Relaxed structures: ZrO2

In ZrO2, one Zr atom in 8 was replaced by Ni or Pt. All runs used one cell of 24 atoms, in which the atoms and the lattice relaxed.

ZrO2 (P21/c), relaxed in SOGGA (VASP):
{"group": "P2_1/c", "cell": {"a": 5.112, "b": 5.217, "c": 5.27, "beta": 99.44}, "sites": [["O", "4e", 0.0524, 0.2416, 0.019], ["O", "4e", 0.4266, 0.6571, 0.1639], ["Zr", "4e", 0.2224, 0.5429, 0.7905]]}

Ni substituting for Zr in ZrO2 (P21/c), 1 in 8, relaxed in HSE06 (VASP):
24
Lattice="4.3193 -0.0696 5.2958 -5.1982 5.1673 -0.0512 -5.0409 -5.0129 -0.0368" pbc="T T T"
O -4.861 -1.116 0.083
O -4.94 4.109 0.188
O -3.006 1.613 0.61
O -3.096 -3.606 0.795
Zr -6.401 -2.267 1.012
Zr -6.434 2.858 1.088
Zr -4.156 0.26 1.493
O -7.697 -0.812 1.848
Ni 1.015 0.056 1.804
O -2.54 -0.979 1.938
O -0.516 1.21 2.332
O -5.697 1.358 2.409
O -5.366 -1.245 2.731
O -0.05 -1.283 2.759
O 1.648 0.831 3.323
O -3.312 1.037 3.289
Zr -1.663 -0.154 3.695
Zr -6.86 -0.1 3.716
Zr 0.505 2.38 4.097
Zr 0.569 -2.846 4.226
O -2.93 -1.502 4.513
O -2.986 3.485 4.608
O -1.204 -3.629 4.888
O -1.061 1.361 5.049

Ni substituting for Zr in ZrO2 (P21/c), 1 in 8, relaxed in PBEsol (VASP):
24
Lattice="4.2983 -0.0663 5.2718 -5.1816 5.1741 -0.0407 -5.0327 -5.0275 -0.0266" pbc="T T T"
O -4.837 -1.126 0.076
O -4.92 4.108 0.187
O -3.002 1.633 0.629
O -3.084 -3.59 0.804
Zr -6.382 -2.263 1.026
Zr -6.432 2.854 1.1
Zr -4.164 0.272 1.49
O -7.663 -0.81 1.838
Ni 1.003 0.055 1.792
O -2.54 -0.962 1.912
O -0.526 1.217 2.342
O -5.705 1.362 2.432
O -0.052 -1.295 2.734
O -5.348 -1.246 2.723
O 1.637 0.83 3.339
O -3.314 1.025 3.296
Zr -1.66 -0.162 3.685
Zr -6.844 -0.109 3.724
Zr 0.487 2.378 4.087
Zr 0.549 -2.858 4.215
O -2.929 -1.519 4.487
O -2.977 3.472 4.576
O -1.217 -3.652 4.903
O -1.074 1.348 5.058

Ni substituting for Zr in ZrO2 (P21/c), 1 in 8, relaxed in r2SCAN (VASP):
24
Lattice="4.329 -0.0681 5.3189 -5.2076 5.1846 -0.0517 -5.051 -5.0308 -0.0396" pbc="T T T"
O -4.866 -1.121 0.081
O -4.948 4.126 0.193
O -3.007 1.615 0.612
O -3.093 -3.613 0.784
Zr -6.412 -2.274 1.021
Zr -6.454 2.863 1.095
Zr -4.167 0.262 1.494
Ni 1.013 0.052 1.803
O -2.554 -0.988 1.948
O -7.705 -0.823 1.85
O -0.522 1.211 2.338
O -5.714 1.361 2.418
O -5.372 -1.249 2.744
O -0.051 -1.29 2.768
O 1.657 0.841 3.345
O -3.311 1.047 3.298
Zr -1.664 -0.154 3.714
Zr -6.873 -0.097 3.732
Zr 0.512 2.386 4.111
Zr 0.574 -2.855 4.241
O -2.937 -1.502 4.534
O -2.991 3.502 4.625
O -1.204 -3.641 4.911
O -1.064 1.369 5.069

Ni substituting for Zr in ZrO2 (P21/c), 1 in 8, relaxed in SOGGA (VASP):
24
Lattice="4.289 -0.0644 5.2593 -5.1699 5.1677 -0.0391 -5.0222 -5.0222 -0.028" pbc="T T T"
O -4.823 -1.126 0.072
O -4.907 4.103 0.184
O -2.996 1.636 0.63
O -3.079 -3.587 0.806
Zr -6.368 -2.258 1.022
Zr -6.416 2.852 1.098
Zr -4.157 0.274 1.485
O -7.647 -0.803 1.831
Ni 0.999 0.058 1.788
O -2.533 -0.958 1.904
O -0.524 1.217 2.337
O -5.695 1.361 2.43
O -0.048 -1.295 2.724
O -5.336 -1.243 2.713
O 1.63 0.826 3.336
O -3.306 1.024 3.288
Zr -1.653 -0.162 3.674
Zr -6.828 -0.109 3.718
Zr 0.484 2.377 4.078
Zr 0.546 -2.856 4.204
O -2.922 -1.517 4.474
O -2.969 3.464 4.564
O -1.218 -3.648 4.894
O -1.072 1.345 5.05

Pt substituting for Zr in ZrO2 (P21/c), 1 in 8, relaxed in HSE06 (VASP):
24
Lattice="4.3424 -0.0655 5.3199 -5.2244 5.1998 -0.0472 -5.0898 -5.0671 -0.0263" pbc="T T T"
O -4.898 -1.136 0.09
O -4.99 4.087 0.153
O -3.048 1.671 0.681
O -3.077 -3.563 0.783
Zr -6.419 -2.311 1.027
Zr -6.553 2.835 1.074
Zr -4.201 0.261 1.497
O -7.644 -0.86 1.843
Pt 0.996 0.044 1.794
O -2.543 -0.944 1.917
O -0.599 1.234 2.38
O -5.761 1.351 2.414
O -5.355 -1.273 2.763
O -0.112 -1.339 2.787
O -3.399 0.986 3.35
O 1.7 0.896 3.41
Zr -1.729 -0.167 3.735
Zr -6.875 -0.122 3.742
Zr 0.554 -2.854 4.219
Zr 0.496 2.406 4.167
O -2.951 -1.552 4.537
O -3 3.505 4.575
O -1.178 -3.693 4.934
O -1.078 1.344 5.085

Pt substituting for Zr in ZrO2 (P21/c), 1 in 8, relaxed in PBEsol (VASP):
24
Lattice="4.3208 -0.0638 5.2923 -5.2112 5.2099 -0.0348 -5.0787 -5.0787 -0.0163" pbc="T T T"
O -4.872 -1.142 0.083
O -4.967 4.093 0.154
O -3.048 1.697 0.703
O -3.075 -3.555 0.801
Zr -6.397 -2.307 1.038
Zr -6.541 2.846 1.088
Zr -4.207 0.275 1.494
O -7.615 -0.846 1.829
Pt 0.989 0.048 1.784
O -2.538 -0.922 1.89
O -0.605 1.243 2.393
O -5.767 1.359 2.435
O -0.115 -1.354 2.762
O -5.341 -1.272 2.752
O 1.689 0.894 3.419
O -3.406 0.971 3.362
Zr -1.726 -0.174 3.726
Zr -6.86 -0.128 3.747
Zr 0.533 -2.869 4.201
Zr 0.473 2.405 4.152
O -2.949 -1.57 4.507
O -2.994 3.493 4.543
O -1.194 -3.712 4.94
O -1.094 1.336 5.09

Pt substituting for Zr in ZrO2 (P21/c), 1 in 8, relaxed in r2SCAN (VASP):
24
Lattice="4.3519 -0.0633 5.3373 -5.2344 5.2236 -0.0461 -5.1025 -5.0933 -0.0275" pbc="T T T"
O -4.903 -1.146 0.086
O -4.995 4.097 0.146
O -3.057 1.687 0.691
O -3.083 -3.569 0.788
Zr -6.43 -2.325 1.033
Zr -6.567 2.849 1.082
Zr -4.215 0.265 1.496
O -7.65 -0.861 1.841
Pt 0.999 0.046 1.797
O -2.547 -0.937 1.912
O -0.609 1.248 2.402
O -5.781 1.358 2.426
O -0.115 -1.353 2.793
O -5.362 -1.278 2.768
O 1.706 0.903 3.43
O -3.412 0.984 3.368
Zr -1.733 -0.169 3.75
Zr -6.887 -0.125 3.757
Zr 0.552 -2.869 4.229
Zr 0.491 2.418 4.178
O -2.956 -1.566 4.543
O -3.003 3.518 4.581
O -1.182 -3.718 4.96
O -1.084 1.346 5.108

Pt substituting for Zr in ZrO2 (P21/c), 1 in 8, relaxed in SOGGA (VASP):
24
Lattice="4.309 -0.0639 5.2751 -5.1979 5.2065 -0.034 -5.0656 -5.0753 -0.0154" pbc="T T T"
O -4.856 -1.141 0.078
O -4.95 4.093 0.151
O -3.046 1.708 0.71
O -3.072 -3.546 0.809
Zr -6.379 -2.303 1.036
Zr -6.524 2.845 1.086
Zr -4.2 0.278 1.489
O -7.593 -0.836 1.815
Pt 0.986 0.049 1.78
O -2.527 -0.91 1.874
O -0.605 1.243 2.39
O -5.757 1.36 2.433
O -0.111 -1.357 2.749
O -5.325 -1.271 2.739
O 1.679 0.886 3.418
O -3.403 0.96 3.359
Zr -1.719 -0.176 3.713
Zr -6.842 -0.128 3.737
Zr 0.467 2.403 4.138
Zr 0.528 -2.87 4.188
O -2.937 -1.579 4.483
O -2.981 3.48 4.521
O -1.195 -3.714 4.932
O -1.094 1.332 5.079
